Crystal record: PbHfCl6 (Pmma)

PbHfCl6 was built from PbTiCl6 (Pmm2; itself made from RuCl3 by substitution) by replacing Ti by Mn, then replacing Mn by Hf.

How was it computed?
Structure relaxed by rVV10 in our DFT code.

Computing times, on virtual CPUs of a shared Intel Xeon (Granite Rapids) server
Method | k-points | One run
rVV10 (our DFT code) | 5×3×6 | 2 min on 2 CPUs
r2SCAN (our DFT code) | 5×3×6 | 92 s on 2 CPUs
HSE03 (our DFT code) | 3×2×3 | 2.8 min on 6 CPUs
One run is the wall time to compute the 16-atom cell from scratch, at fixed geometry with those k-points, plus any analysis of its bands, orbitals and charges, which differs between methods.

A machine-learned potential finds that this structure, once disturbed, distorts and gains at least 193 meV per atom. The density of states is a broadened average over interpolated bands, and can be 20% or more from the value at the Fermi level itself. The orbitals' densities at the program's own Fermi level add up to more than the rVV10 density of states. Two such values in three are over 10% too low, and some by half. The geometry comes from the rVV10 functional, which tends to make lattice constants too large, by up to about 3%.

Where are the atoms?
The crystal is orthorhombic (Pmma). Its primitive cell in fractional coordinates:
a, b, c = 6.57, 10.725, 6.284 Å; α, β, γ = 90°, 90°, 90°
Cl 0.5 0.5 0.3869
Cl 0 0.3084 0.5821
Cl 0.5 0 0.9411
Cl 0 0.1553 0.0917
Cl 0 0.6916 0.5821
Cl 0 0.8447 0.0917
Cl 0.5 0.1553 0.4083
Cl 0.5 0.6916 0.9179
Cl 0 0 0.5589
Cl 0 0.5 0.1131
Cl 0.5 0.8447 0.4083
Cl 0.5 0.3084 0.9179
Hf 0.75 0 0.25
Hf 0.25 0 0.25
Pb 0.25 0.5 0.75
Pb 0.75 0.5 0.75

What does the calculation predict?
Formation energy (eV/atom): rVV10 gives −1.446
Volume per atom (Å³): rVV10 gives 27.68
Density of states within 0.4 eV of E_F (states/eV per atom): rVV10 gives 0.30

It has no band gap in rVV10, and the states at the Fermi level are mainly Cl p. Local-orbital LDA in the program SIESTA disagrees on the volume per atom, giving 24.79 Å³.